Relaxed structures from a DFT study of Mo on B's site in BP (F-43m)

They can include metastable forms and reference structures, such as a clean host or a free molecule. Learned potentials proposed many of the starting structures, and made any amorphous part.

A periodic cell (B26MoP27, charge +3), relaxed in r2SCAN:
54
Lattice="-6.8043 0 6.8043 0 6.8043 6.8043 -6.8043 6.8043 0" pbc="T T T"
B -4.547 4.549 0.033
Mo -0.44 0.46 0.504
B -4.519 2.262 2.266
B -6.756 4.462 2.309
B -2.261 4.516 2.268
B -4.458 6.75 2.315
P -3.393 3.392 3.385
P -5.661 5.661 3.4
P -7.909 7.912 3.408
B -6.761 2.301 4.473
B -2.26 2.261 4.507
B -9.061 4.534 4.535
B -4.527 4.523 4.521
B -6.784 6.785 4.537
B -2.302 6.753 4.473
B -4.533 9.063 4.538
B -4.557 0.031 4.555
B -0.026 4.557 4.554
P -3.414 5.663 5.649
P -10.172 7.924 5.646
P -7.921 10.174 5.646
P -5.667 3.41 5.65
P -7.927 5.664 5.658
P -5.662 7.927 5.658
B -4.462 2.318 6.73
B -2.315 4.465 6.728
B -6.787 4.535 6.79
B -9.054 6.796 6.797
B -4.534 6.788 6.79
B -6.794 9.054 6.796
B -2.27 9.072 6.805
P -7.919 3.418 7.914
P -10.173 5.656 7.92
P -5.665 5.667 7.922
P -7.924 7.926 7.92
P -3.418 7.921 7.913
P -5.657 10.176 7.92
P -10.199 10.203 7.952
P -12.148 8.091 8.084
P -8.088 12.157 8.073
B -4.539 4.542 9.068
B -6.796 6.797 9.058
B -2.27 6.8 9.069
B -13.599 9.076 9.074
B -9.052 9.056 9.065
P -7.923 5.658 10.174
P -10.191 7.943 10.205
P -5.659 7.927 10.175
P -12.448 10.234 10.226
P -7.938 10.195 10.202
P -10.231 12.453 10.226
P -8.052 8.046 12.196
P -10.222 10.225 12.445
P -12.545 12.553 12.529

A periodic cell (B26MoP27, charge +1, atomic moments summing to 1.7 μB), relaxed in r2SCAN:
54
Lattice="-6.8043 0 6.8043 0 6.8043 6.8043 -6.8043 6.8043 0" pbc="T T T"
Mo -6.804 6.806 0.205
B -2.311 0.026 2.307
B -0.017 2.316 2.307
B -6.786 4.49 2.308
B -4.491 6.781 2.307
P -3.401 3.403 3.39
P -5.678 5.676 3.401
P -7.929 7.934 3.401
B -4.518 0.021 4.511
B -6.791 2.282 4.513
B -2.264 2.269 4.532
B -9.071 4.537 4.538
B -4.539 4.537 4.532
B -0.012 4.525 4.513
B -6.804 6.805 4.54
B -2.285 6.785 4.51
B -4.537 9.073 4.538
P -5.679 3.411 5.657
P -7.938 5.671 5.661
P -3.414 5.677 5.656
P -10.193 7.933 5.656
P -5.669 7.94 5.661
P -7.928 10.2 5.656
B -4.501 2.303 6.762
B -6.803 4.541 6.802
B -2.302 4.503 6.762
B -9.069 6.804 6.802
B -4.539 6.806 6.802
B -6.804 9.07 6.802
P -7.937 3.41 7.92
P -10.199 5.669 7.92
P -5.672 5.675 7.927
P -7.935 7.936 7.926
P -3.409 7.942 7.92
P -10.206 10.208 7.938
P -5.67 10.201 7.92
P -12.252 8.158 8.134
P -8.159 12.257 8.134
B -9.073 4.535 9.065
B -4.543 4.546 9.073
B -6.804 6.805 9.067
B -9.064 9.065 9.073
B -4.534 9.076 9.065
P -7.938 5.669 10.184
P -10.191 7.935 10.213
P -5.669 7.942 10.184
P -12.478 10.225 10.214
P -7.934 10.189 10.214
P -10.221 12.48 10.213
P -8.038 8.03 12.333
P -12.374 12.386 12.334
P -10.206 10.208 12.463
B -9.093 9.094 13.601
B -11.319 11.321 13.601

A periodic cell (B26MoP27, charge -1), relaxed in r2SCAN:
54
Lattice="-6.8043 0 6.8043 0 6.8043 6.8043 -6.8043 6.8043 0" pbc="T T T"
B -6.791 4.502 2.296
B -9.089 6.806 2.295
B -4.503 6.79 2.296
B -6.801 9.092 2.295
P -3.394 3.396 3.395
P -5.667 5.668 3.391
P -7.925 7.928 3.39
B -4.532 4.535 4.541
B -6.796 6.798 4.535
B -9.059 9.061 4.541
P -5.67 3.391 5.66
P -7.932 5.662 5.658
P -3.388 5.671 5.661
P -10.204 7.926 5.662
P -5.66 7.933 5.658
P -7.922 10.206 5.661
B -6.797 4.528 6.803
Mo -13.6 6.798 6.804
B -9.067 6.796 6.803
B -4.525 6.799 6.803
B -11.315 9.086 6.796
B -6.795 9.067 6.803
B -9.082 11.314 6.797
P -7.93 3.39 7.921
P -10.205 5.663 7.921
P -5.662 5.664 7.929
P -7.931 7.931 7.93
P -3.387 7.933 7.921
P -10.199 10.201 7.911
P -5.662 10.206 7.92
P -12.341 8.057 8.07
P -8.054 12.342 8.07
B -9.061 4.533 9.068
B -6.796 6.798 9.074
B -9.065 9.066 9.068
B -4.532 9.063 9.068
B -11.332 11.335 9.069
P -7.927 5.666 10.203
P -10.195 7.922 10.194
P -5.666 7.931 10.203
P -12.476 10.202 10.191
P -7.922 10.197 10.192
P -10.201 12.48 10.194
B -9.089 6.804 11.314
B -11.332 9.067 11.333
B -6.805 9.096 11.311
B -13.592 11.304 11.311
B -9.065 11.334 11.334
B -11.308 13.596 11.314
P -8.067 8.074 12.333
P -12.329 12.326 12.332
P -10.198 10.2 12.464
B -9.102 9.105 13.588
B -11.295 11.296 13.588

A periodic cell (B26MoP27, atomic moments summing to 0.9 μB), relaxed in r2SCAN:
54
Lattice="-6.8043 0 6.8043 0 6.8043 6.8043 -6.8043 6.8043 0" pbc="T T T"
Mo -6.796 6.798 0.125
B -6.787 4.503 2.3
B -9.109 6.805 2.308
B -4.483 6.791 2.308
B -6.806 9.093 2.3
P -3.394 3.396 3.387
P -5.665 5.674 3.394
P -7.927 7.922 3.394
B -4.53 4.535 4.531
B -6.796 6.798 4.537
B -9.062 9.061 4.531
P -5.671 3.397 5.651
P -7.932 5.661 5.657
P -3.393 5.674 5.65
P -10.199 7.921 5.65
P -5.66 7.935 5.657
P -7.921 10.199 5.651
B -4.501 2.289 6.769
B -6.796 4.528 6.798
B -2.287 4.503 6.769
B -9.066 6.798 6.797
B -4.527 6.798 6.797
B -6.797 9.068 6.797
P -7.925 3.39 7.919
P -10.198 5.667 7.921
P -5.662 5.664 7.922
P -7.93 7.932 7.922
P -3.395 7.929 7.921
P -10.198 10.2 7.916
P -5.668 10.206 7.919
P -12.278 8.108 8.097
P -8.118 12.293 8.098
B -9.061 4.528 9.06
B -6.796 6.798 9.06
B -9.059 9.066 9.066
B -4.531 9.067 9.06
B -11.337 11.334 9.066
P -7.929 5.661 10.183
P -10.18 7.927 10.206
P -5.664 7.934 10.184
P -12.473 10.204 10.198
P -7.924 10.196 10.198
P -10.216 12.473 10.206
B -6.798 4.505 11.299
B -9.075 6.795 11.308
B -4.517 6.801 11.308
B -11.33 9.067 11.337
B -6.794 9.09 11.3
B -9.066 11.333 11.337
P -8.025 8.04 12.327
P -12.372 12.359 12.327
P -10.198 10.2 12.466
B -9.087 9.086 13.597
B -11.31 11.314 13.597

A periodic cell (B26MoP27, charge +2, atomic moments summing to 0.9 μB), relaxed in r2SCAN:
54
Lattice="-6.8043 0 6.8043 0 6.8043 6.8043 -6.8043 6.8043 0" pbc="T T T"
B -4.581 4.584 0.017
Mo -0.379 0.402 0.5
B -4.519 2.26 2.26
B -6.764 4.449 2.328
B -2.258 4.52 2.261
B -4.441 6.758 2.339
P -3.389 3.391 3.381
P -5.661 5.66 3.406
P -7.917 7.913 3.401
B -6.772 2.288 4.487
B -2.259 2.261 4.513
B -9.081 4.547 4.542
B -4.522 4.522 4.527
B -6.789 6.791 4.538
B -2.285 6.767 4.491
B -4.544 9.082 4.542
B -4.568 0.023 4.561
B -0.02 4.565 4.557
P -10.181 7.926 5.646
P -7.923 10.182 5.646
P -5.667 3.408 5.655
P -7.934 5.669 5.66
P -3.407 5.667 5.655
P -5.666 7.934 5.66
B -4.459 2.323 6.747
B -2.31 4.469 6.746
B -6.792 4.539 6.791
B -9.059 6.802 6.802
B -4.535 6.793 6.791
B -6.798 9.061 6.801
P -7.933 3.411 7.895
P -10.183 5.658 7.922
P -5.668 5.671 7.925
P -7.928 7.931 7.928
P -3.407 7.932 7.898
P -5.658 10.187 7.924
P -10.198 10.21 7.957
P -12.118 8.086 8.104
P -8.087 12.145 8.104
B -6.796 2.27 9.064
B -4.545 4.546 9.076
B -6.798 6.801 9.064
B -9.053 9.06 9.078
B -9.087 13.594 9.073
P -7.93 5.661 10.182
P -10.184 7.947 10.229
P -5.661 7.935 10.182
P -12.469 10.23 10.217
P -7.939 10.193 10.224
P -10.239 12.473 10.228
P -8.08 8.083 12.233
P -10.261 10.264 12.463
P -12.553 12.563 12.541
B -9.121 9.122 13.557

A periodic cell (B63MoP64, charge +1, atomic moments summing to 1.7 μB), relaxed in r2SCAN:
128
Lattice="-9.0723 0 9.0723 0 9.0723 9.0723 -9.0723 9.0723 0" pbc="T T T"
B -2.308 2.311 0.013
B -4.534 4.532 0.01
B -6.755 6.757 0.016
B -2.317 0.019 2.321
B -4.54 2.269 2.273
B -0.011 2.316 2.316
B -6.803 4.533 2.273
B -2.271 4.54 2.274
B -9.063 6.757 2.321
B -4.534 6.802 2.273
B -6.763 9.071 2.314
P -3.402 3.404 3.404
P -5.671 5.672 3.405
P -7.938 7.944 3.417
P -10.204 10.211 3.418
B -4.538 0.011 4.541
B -6.804 2.269 4.536
B -9.065 4.531 4.544
B -4.536 4.535 4.54
B -0.009 4.535 4.539
B -11.339 6.802 4.545
B -6.803 6.803 4.542
B -2.27 6.803 4.537
B -9.073 9.073 4.546
B -4.534 9.067 4.542
B -11.342 11.342 4.543
B -6.803 11.339 4.542
P -5.671 3.404 5.673
P -7.938 5.675 5.674
P -3.402 5.673 5.673
P -10.207 7.94 5.677
P -5.672 7.941 5.674
P -12.472 10.21 5.676
P -7.937 10.21 5.676
P -10.207 12.474 5.676
B -6.756 0.019 6.76
B -9.064 2.31 6.769
B -11.34 4.54 6.808
B -6.803 4.54 6.806
B -13.601 6.801 6.809
B -9.071 6.805 6.809
B -4.538 6.803 6.806
B -0.012 6.757 6.758
B -11.339 9.072 6.809
B -6.805 9.071 6.808
B -2.307 9.071 6.769
B -13.606 11.342 6.806
B -9.073 11.338 6.809
B -4.539 11.339 6.808
B -11.341 13.606 6.807
B -6.803 13.601 6.808
P -7.938 3.418 7.939
P -10.207 5.676 7.941
P -5.674 5.676 7.939
P -12.471 7.94 7.941
P -7.939 7.941 7.941
P -3.414 7.944 7.939
P -14.73 10.211 7.943
P -10.205 10.207 7.942
P -5.674 10.209 7.94
P -12.471 12.473 7.939
P -7.938 12.472 7.941
P -10.205 14.733 7.943
B -6.761 2.315 9.064
B -9.072 4.542 9.076
B -4.538 4.533 9.065
B -11.339 6.805 9.077
B -6.806 6.805 9.075
B -2.319 6.756 9.063
B -13.603 9.073 9.076
B -9.072 9.071 9.076
B -4.542 9.072 9.076
B -11.339 11.338 9.075
B -6.805 11.338 9.077
B -9.073 13.601 9.076
Mo -9.065 18.073 9.093
P -10.208 3.418 10.21
P -12.473 5.674 10.209
P -7.938 5.676 10.209
P -14.731 7.944 10.211
P -10.206 7.941 10.209
P -5.674 7.94 10.209
P -12.472 10.209 10.21
P -7.94 10.207 10.208
P -3.415 10.211 10.207
P -14.719 12.501 10.213
P -10.208 12.473 10.21
P -5.672 12.475 10.209
P -12.504 14.715 10.21
P -7.941 14.732 10.208
P -16.858 10.381 10.362
P -10.404 16.83 10.4
B -6.805 4.541 11.344
B -9.073 6.805 11.342
B -4.542 6.803 11.343
B -11.34 9.071 11.343
B -6.805 9.072 11.342
B -13.605 11.339 11.345
B -9.072 11.338 11.342
B -11.34 13.603 11.345
P -10.208 5.675 12.475
P -12.473 7.941 12.475
P -7.939 7.94 12.473
P -14.719 10.207 12.501
P -10.207 10.209 12.474
P -5.674 10.21 12.474
P -17.009 12.501 12.501
P -12.475 12.475 12.477
P -7.939 12.474 12.475
P -14.742 14.743 12.475
P -10.205 14.715 12.507
P -12.504 17.009 12.506
B -6.805 6.802 13.603
B -9.072 9.072 13.606
B -11.341 11.339 13.608
B -13.608 13.608 13.611
P -10.208 7.943 14.734
P -12.494 10.209 14.725
P -7.941 10.211 14.733
P -14.742 12.475 14.744
P -10.209 12.496 14.726
P -17.008 14.716 14.717
P -12.473 14.744 14.745
P -14.716 17.006 14.718
P -16.819 16.83 16.819
P -10.346 10.361 16.876
P -12.495 12.497 17.011
P -14.715 14.716 17.013

A periodic cell (B63MoP64, atomic moments summing to 0.8 μB), relaxed in r2SCAN:
128
Lattice="-9.0723 0 9.0723 0 9.0723 9.0723 -9.0723 9.0723 0" pbc="T T T"
B -2.307 2.309 0.006
B -4.538 4.536 0.003
B -6.77 6.765 0.013
B -2.267 4.536 2.268
B -9.074 6.753 2.327
B -4.537 6.805 2.268
B -11.379 9.076 2.316
B -6.761 9.078 2.323
B -9.067 11.383 2.315
P -3.401 3.402 3.402
P -5.672 5.672 3.402
P -7.94 7.942 3.413
P -10.201 10.209 3.41
B -4.537 0.002 4.537
B -9.072 4.53 4.541
B -4.536 4.534 4.537
B -0.001 4.534 4.534
B -11.341 6.8 4.544
B -6.805 6.803 4.54
B -9.072 9.071 4.544
B -4.534 9.072 4.538
B -11.338 11.338 4.539
B -6.802 11.341 4.542
P -5.672 3.402 5.671
P -7.939 5.671 5.671
P -3.401 5.673 5.671
P -10.208 7.939 5.674
P -5.669 7.941 5.671
P -12.474 10.208 5.671
P -7.937 10.209 5.673
P -10.205 12.476 5.67
B -11.342 4.538 6.804
B -6.805 4.536 6.805
B -13.608 6.803 6.805
B -9.072 6.803 6.806
B -4.535 6.805 6.805
B -11.341 9.072 6.806
B -6.803 9.071 6.806
B -13.608 11.336 6.805
B -9.073 11.339 6.806
B -4.537 11.34 6.803
B -11.338 13.606 6.805
B -6.804 13.606 6.803
P -7.943 3.407 7.935
P -10.208 5.672 7.938
P -5.67 5.673 7.936
P -12.475 7.94 7.938
P -7.938 7.939 7.939
P -3.402 7.947 7.934
P -14.742 10.205 7.938
P -10.207 10.207 7.939
P -5.67 10.209 7.937
P -12.473 12.474 7.936
P -7.937 12.475 7.937
P -10.199 14.74 7.934
B -6.764 2.31 9.064
B -9.072 4.537 9.072
B -4.534 4.536 9.067
B -11.341 6.803 9.073
B -6.803 6.803 9.072
B -2.303 6.763 9.059
B -13.609 9.071 9.073
B -9.072 9.071 9.073
B -4.535 9.071 9.071
B -11.341 11.339 9.072
B -6.804 11.339 9.073
B -9.073 13.605 9.072
Mo -9.072 18.12 9.079
P -10.202 3.408 10.208
P -12.475 5.672 10.207
P -7.937 5.673 10.206
P -14.742 7.947 10.209
P -10.207 7.94 10.206
P -5.669 7.939 10.205
P -12.475 10.209 10.207
P -7.938 10.208 10.205
P -3.403 10.205 10.205
P -14.721 12.499 10.203
P -10.208 12.475 10.206
P -5.671 12.475 10.207
P -12.493 14.723 10.201
P -7.946 14.739 10.21
P -16.853 10.362 10.355
P -10.363 16.848 10.371
B -6.802 4.538 11.341
B -9.072 6.803 11.339
B -4.536 6.803 11.339
B -11.341 9.071 11.339
B -6.803 9.072 11.338
B -13.608 11.339 11.343
B -9.072 11.339 11.339
B -4.536 11.337 11.339
B -11.34 13.606 11.342
B -6.806 13.606 11.341
P -10.206 5.672 12.472
P -12.476 7.941 12.473
P -7.937 7.94 12.469
P -14.72 10.205 12.502
P -10.208 10.209 12.47
P -5.671 10.209 12.472
P -17.011 12.5 12.498
P -12.475 12.477 12.472
P -7.94 12.475 12.474
P -14.74 14.745 12.47
P -10.204 14.715 12.508
P -12.497 17.013 12.501
B -11.341 6.803 13.605
B -6.802 6.801 13.599
B -9.072 9.071 13.601
B -11.342 11.341 13.602
B -6.805 11.339 13.606
B -13.608 13.608 13.608
P -10.206 7.942 14.73
P -12.495 10.206 14.718
P -7.944 10.21 14.732
P -14.742 12.477 14.743
P -10.208 12.497 14.72
P -17.01 14.719 14.71
P -12.476 14.745 14.745
P -14.722 17.012 14.716
B -9.071 6.756 15.82
B -11.381 9.078 15.825
B -6.766 9.077 15.828
B -9.078 11.381 15.83
P -16.857 16.853 16.846
P -10.356 10.356 16.866
P -12.495 12.498 17.013
P -14.726 14.725 17.016

A periodic cell (B63MoP64, charge +1, atomic moments summing to 1.7 μB), relaxed in r2SCAN:
128
Lattice="-9.0723 0 9.0723 0 9.0723 9.0723 -9.0723 9.0723 0" pbc="T T T"
B -2.316 2.316 0.017
B -4.537 4.537 0.01
B -6.759 6.759 0.014
B -2.313 0.009 2.316
B -4.54 2.27 2.273
B -0.012 2.316 2.32
B -6.803 4.533 2.273
B -2.27 4.54 2.273
B -9.063 6.762 2.315
B -4.533 6.802 2.273
B -6.757 9.059 2.32
P -3.403 3.401 3.405
P -5.67 5.669 3.405
P -7.939 7.937 3.42
P -10.207 10.204 3.419
B -4.537 0.005 4.54
B -6.803 2.27 4.536
B -9.066 4.537 4.539
B -4.536 4.536 4.539
B -0.007 4.537 4.54
B -11.34 6.806 4.543
B -6.803 6.802 4.543
B -2.27 6.803 4.536
B -9.072 9.072 4.546
B -4.536 9.064 4.54
B -11.343 11.343 4.543
B -6.804 11.341 4.545
P -5.67 3.401 5.673
P -7.938 5.67 5.676
P -3.402 5.669 5.673
P -10.206 7.937 5.677
P -5.672 7.936 5.676
P -12.473 10.205 5.675
P -7.938 10.205 5.677
P -10.206 12.472 5.675
B -6.759 0.009 6.762
B -9.061 2.316 6.761
B -11.341 4.542 6.807
B -6.803 4.539 6.807
B -13.603 6.805 6.807
B -9.072 6.805 6.809
B -4.539 6.803 6.807
B -0.011 6.758 6.761
B -11.34 9.073 6.808
B -6.805 9.072 6.809
B -2.316 9.059 6.761
B -13.606 11.342 6.806
B -9.073 11.34 6.809
B -4.542 11.341 6.808
B -11.342 13.606 6.806
B -6.804 13.603 6.808
P -7.939 3.414 7.943
P -10.207 5.673 7.941
P -5.672 5.67 7.942
P -12.471 7.937 7.942
P -7.939 7.938 7.942
P -3.415 7.937 7.944
P -14.73 10.204 7.942
P -10.206 10.205 7.942
P -5.673 10.206 7.941
P -12.472 12.471 7.942
P -7.938 12.47 7.942
P -10.206 14.729 7.943
Mo -9.074 0.011 9.069
B -6.757 2.316 9.067
B -9.073 4.543 9.076
B -4.535 4.537 9.069
B -11.34 6.805 9.076
B -6.805 6.805 9.075
B -2.313 6.761 9.068
B -13.602 9.072 9.076
B -9.073 9.072 9.075
B -4.543 9.073 9.076
B -11.34 11.34 9.075
B -6.805 11.34 9.076
B -9.072 13.603 9.076
P -10.206 3.414 10.21
P -12.473 5.67 10.21
P -7.938 5.673 10.21
P -14.729 7.937 10.21
P -10.206 7.938 10.209
P -5.674 7.937 10.21
P -12.471 10.206 10.21
P -7.939 10.205 10.209
P -3.415 10.204 10.211
P -14.716 12.5 10.212
P -10.207 12.47 10.21
P -5.672 12.471 10.21
P -12.499 14.717 10.21
P -7.939 14.729 10.21
P -16.835 10.38 10.389
P -10.369 16.849 10.372
B -6.804 4.542 11.344
B -9.074 6.805 11.342
B -4.54 6.806 11.343
B -11.34 9.072 11.343
B -6.806 9.074 11.342
B -13.604 11.341 11.345
B -9.072 11.34 11.343
B -11.34 13.605 11.344
P -10.207 5.671 12.476
P -12.473 7.937 12.476
P -7.939 7.938 12.474
P -14.717 10.208 12.504
P -10.207 10.206 12.475
P -5.672 10.205 12.476
P -17.008 12.5 12.505
P -12.474 12.475 12.477
P -7.938 12.472 12.476
P -14.741 14.742 12.478
P -10.207 14.718 12.502
P -12.499 17.01 12.503
B -6.805 6.805 13.606
B -9.073 9.073 13.606
B -11.341 11.342 13.607
B -13.608 13.609 13.612
P -10.206 7.937 14.733
P -12.501 10.208 14.721
P -7.938 10.204 14.734
P -14.742 12.474 14.746
P -10.208 12.5 14.72
P -17.008 14.717 14.721
P -12.474 14.743 14.745
P -14.717 17.008 14.721
P -10.384 10.38 16.839
P -16.839 16.836 16.843
P -12.5 12.5 17.013
P -14.718 14.717 17.012

A periodic cell (B63MoP64, charge -1), relaxed in r2SCAN:
128
Lattice="-9.0723 0 9.0723 0 9.0723 9.0723 -9.0723 9.0723 0" pbc="T T T"
P -3.401 3.402 3.399
P -5.673 5.673 3.399
P -7.944 7.942 3.399
P -10.204 10.203 3.4
B -4.537 4.538 4.535
B -11.342 6.802 4.54
B -6.809 6.81 4.534
B -9.074 9.073 4.535
B -11.337 11.338 4.535
B -6.804 11.341 4.538
P -5.672 3.402 5.671
P -7.938 5.67 5.668
P -3.401 5.673 5.671
P -10.206 7.938 5.669
P -5.669 7.938 5.668
P -12.476 10.206 5.668
P -7.939 10.205 5.669
P -10.206 12.476 5.668
B -11.34 4.537 6.803
B -6.808 4.536 6.807
B -13.605 6.803 6.801
B -9.072 6.804 6.803
B -4.535 6.809 6.808
B -11.341 9.073 6.803
B -6.804 9.072 6.803
B -13.609 11.339 6.806
B -9.072 11.341 6.803
B -4.537 11.34 6.803
B -11.337 13.61 6.806
B -6.803 13.605 6.801
P -7.942 3.401 7.942
P -10.206 5.67 7.938
P -5.669 5.669 7.938
P -12.475 7.938 7.938
P -7.938 7.937 7.937
P -3.4 7.941 7.943
P -14.744 10.204 7.94
P -10.207 10.206 7.937
P -5.669 10.204 7.938
P -12.475 12.476 7.938
P -7.939 12.475 7.938
P -10.204 14.744 7.94
Mo -9.071 0.003 9.068
B -9.073 4.536 9.072
B -11.341 6.804 9.071
B -6.804 6.804 9.072
B -13.61 9.072 9.07
B -9.072 9.072 9.071
B -4.535 9.072 9.073
B -11.341 11.341 9.072
B -6.804 11.341 9.071
B -15.833 11.384 9.076
B -13.608 13.61 9.077
B -9.072 13.611 9.071
B -11.382 15.834 9.078
P -10.203 3.4 10.201
P -12.475 5.67 10.206
P -7.939 5.67 10.205
P -14.745 7.942 10.2
P -10.207 7.938 10.205
P -5.67 7.938 10.206
P -12.475 10.205 10.204
P -7.938 10.206 10.205
P -3.4 10.203 10.203
P -14.721 12.495 10.2
P -10.205 12.475 10.204
P -5.67 12.475 10.205
P -12.495 14.722 10.202
P -7.941 14.745 10.202
P -16.874 10.347 10.342
P -10.349 16.874 10.348
B -11.337 4.536 11.336
B -6.804 4.538 11.34
B -13.61 6.809 11.335
B -9.072 6.805 11.34
B -4.54 6.802 11.341
B -11.34 9.072 11.34
B -6.805 9.072 11.34
B -13.607 11.34 11.34
B -9.073 11.34 11.339
B -4.536 11.338 11.336
B -11.342 13.605 11.341
B -6.808 13.61 11.336
B -15.837 9.079 11.379
B -18.14 11.384 11.383
B -9.079 15.834 11.381
B -11.387 18.141 11.385
P -10.206 5.67 12.475
P -12.475 7.938 12.474
P -7.939 7.939 12.475
P -14.724 10.2 12.493
P -10.205 10.204 12.474
P -5.669 10.206 12.475
P -17.015 12.496 12.496
P -12.473 12.469 12.473
P -7.939 12.476 12.473
P -14.745 14.741 12.473
P -10.203 14.722 12.494
P -12.497 17.012 12.497
B -11.336 6.809 13.609
B -6.804 6.803 13.605
B -13.609 9.077 13.607
B -9.072 9.073 13.61
B -11.34 11.34 13.607
B -6.807 11.338 13.608
B -18.14 13.61 13.608
B -13.609 13.606 13.606
B -9.077 13.61 13.606
B -13.609 18.141 13.608
P -10.202 7.941 14.744
P -12.494 10.198 14.722
P -7.94 10.204 14.743
P -14.742 12.471 14.743
P -10.2 12.496 14.72
P -17.015 14.722 14.721
P -12.474 14.739 14.743
P -14.72 17.014 14.719
B -11.38 9.078 15.837
B -9.077 11.384 15.833
B -18.139 15.835 15.835
B -15.831 18.141 15.831
P -10.342 10.347 16.874
P -16.869 16.874 16.868
P -12.497 12.497 17.014
P -14.721 14.721 17.012
B -11.385 11.384 18.139
B -13.61 13.61 18.14
B -15.835 15.834 18.137

A periodic cell (B63MoP64, atomic moments summing to 0.9 μB), relaxed in r2SCAN:
128
Lattice="-9.0723 0 9.0723 0 9.0723 9.0723 -9.0723 9.0723 0" pbc="T T T"
B -2.313 2.313 0.008
B -4.536 4.536 0.003
B -6.759 6.76 0.006
B -2.312 0.002 2.315
B -0.003 2.313 2.317
B -9.073 6.764 2.313
B -4.536 6.806 2.268
B -6.761 9.071 2.316
P -3.402 3.4 3.402
P -5.672 5.671 3.402
P -7.94 7.939 3.411
P -10.206 10.204 3.41
B -4.535 0.001 4.535
B -9.072 4.537 4.536
B -4.537 4.536 4.536
B -0.001 4.537 4.535
B -11.341 6.805 4.54
B -6.806 6.805 4.539
B -9.073 9.073 4.541
B -4.536 9.071 4.537
B -11.34 11.34 4.539
B -6.803 11.342 4.541
P -5.671 3.4 5.671
P -7.939 5.67 5.672
P -3.401 5.67 5.671
P -10.207 7.938 5.673
P -5.671 7.938 5.672
P -12.475 10.205 5.671
P -7.938 10.206 5.673
P -10.206 12.474 5.671
B -9.071 2.312 6.758
B -11.341 4.539 6.804
B -6.806 4.537 6.805
B -13.604 6.804 6.803
B -9.073 6.805 6.806
B -4.537 6.806 6.805
B -11.341 9.073 6.805
B -6.805 9.073 6.806
B -2.312 9.071 6.759
B -13.608 11.339 6.806
B -9.073 11.341 6.805
B -4.54 11.342 6.804
B -11.339 13.608 6.805
B -6.803 13.605 6.804
P -7.941 3.406 7.939
P -10.207 5.67 7.939
P -5.67 5.67 7.938
P -12.474 7.938 7.939
P -7.938 7.938 7.939
P -3.407 7.941 7.94
P -14.739 10.202 7.939
P -10.207 10.206 7.939
P -5.671 10.207 7.938
P -12.474 12.473 7.937
P -7.938 12.473 7.939
P -10.203 14.738 7.939
B -6.762 2.311 9.067
B -9.073 4.538 9.073
B -4.537 4.536 9.07
B -11.341 6.805 9.073
B -6.804 6.805 9.072
B -2.311 6.763 9.068
B -13.607 9.073 9.073
B -9.073 9.073 9.073
B -4.539 9.073 9.072
B -11.341 11.341 9.072
B -6.804 11.341 9.073
B -9.073 13.607 9.073
P -10.204 3.407 10.207
P -12.475 5.67 10.208
P -7.938 5.67 10.206
P -14.738 7.941 10.206
P -10.207 7.938 10.207
P -5.671 7.938 10.206
P -12.474 10.206 10.207
P -7.938 10.207 10.207
P -3.407 10.203 10.207
P -14.72 12.495 10.204
P -10.207 12.473 10.207
P -5.671 12.474 10.207
P -12.497 14.72 10.204
P -7.942 14.738 10.206
P -16.859 10.363 10.364
P -10.358 16.865 10.355
B -11.34 4.538 11.34
B -6.803 4.539 11.341
B -9.072 6.805 11.339
B -4.539 6.805 11.341
B -11.341 9.073 11.34
B -6.804 9.073 11.339
B -13.605 11.342 11.342
B -9.073 11.341 11.34
B -4.538 11.34 11.34
B -11.341 13.607 11.341
B -6.806 13.608 11.34
P -10.206 5.67 12.473
P -12.475 7.937 12.474
P -7.938 7.938 12.472
P -14.719 10.206 12.499
P -10.207 10.206 12.473
P -5.67 10.205 12.474
P -17.011 12.497 12.499
P -12.474 12.475 12.474
P -7.939 12.474 12.474
P -14.742 14.742 12.473
P -10.205 14.72 12.497
P -12.497 17.012 12.498
B -11.34 6.805 13.607
B -6.803 6.804 13.603
B -9.073 9.073 13.604
B -11.342 11.342 13.604
B -6.805 11.34 13.606
B -13.608 13.61 13.609
P -10.204 7.939 14.735
P -12.497 10.206 14.719
P -7.939 10.203 14.735
P -14.743 12.474 14.743
P -10.206 12.497 14.719
P -17.011 14.718 14.717
P -12.473 14.743 14.743
P -14.717 17.011 14.716
B -9.073 6.759 15.828
B -6.757 9.073 15.826
P -16.847 16.848 16.848
P -10.362 10.362 16.862
P -12.497 12.496 17.013
P -14.718 14.719 17.013
Mo -18.134 18.136 18.133

A periodic cell (B26MoP27, charge -1), relaxed in r2SCAN:
54
Lattice="-6.8043 0 6.8043 0 6.8043 6.8043 -6.8043 6.8043 0" pbc="T T T"
B -4.486 2.272 2.28
B -6.775 4.492 2.307
B -9.041 6.799 2.301
P -3.363 3.43 3.39
P -5.657 5.681 3.366
P -7.908 7.959 3.385
B -2.411 6.702 4.372
B -9.027 4.53 4.549
B -4.525 4.561 4.504
B -11.26 6.812 4.534
B -6.772 6.823 4.531
B -9.04 9.085 4.524
B -6.722 2.272 4.605
P -5.616 3.459 5.644
P -3.49 5.697 5.647
P -7.906 5.69 5.662
Mo -1.059 5.809 5.699
P -5.63 7.945 5.672
P -10.17 7.971 5.658
P -7.903 10.106 5.684
B -8.988 2.28 6.846
B -4.507 2.316 6.781
B -11.277 4.51 6.797
B -6.767 4.573 6.81
B -9.041 6.827 6.801
B -4.511 6.83 6.825
B -6.748 9.059 6.824
B -9.068 11.262 6.883
P -12.56 8.074 7.803
P -10.2 5.687 7.908
P -5.628 5.696 7.945
P -3.342 7.936 7.945
P -7.899 7.952 7.938
P -5.627 10.206 7.939
P -7.926 3.466 7.952
P -10.2 10.202 7.953
P -7.949 12.404 8.064
B -11.405 6.825 8.973
B -6.794 2.318 9.072
B -9.062 4.573 9.053
B -6.753 6.842 9.064
B -9.041 9.071 9.081
B -11.306 11.357 9.088
P -7.902 5.709 10.083
P -10.232 7.944 10.141
P -5.618 7.942 10.228
P -12.44 10.202 10.189
P -10.158 12.481 10.216
P -7.897 10.163 10.252
B -11.303 9.074 11.343
B -13.492 11.322 11.292
P -12.298 12.443 12.423
P -10.131 10.172 12.476
P -7.572 8.049 12.813
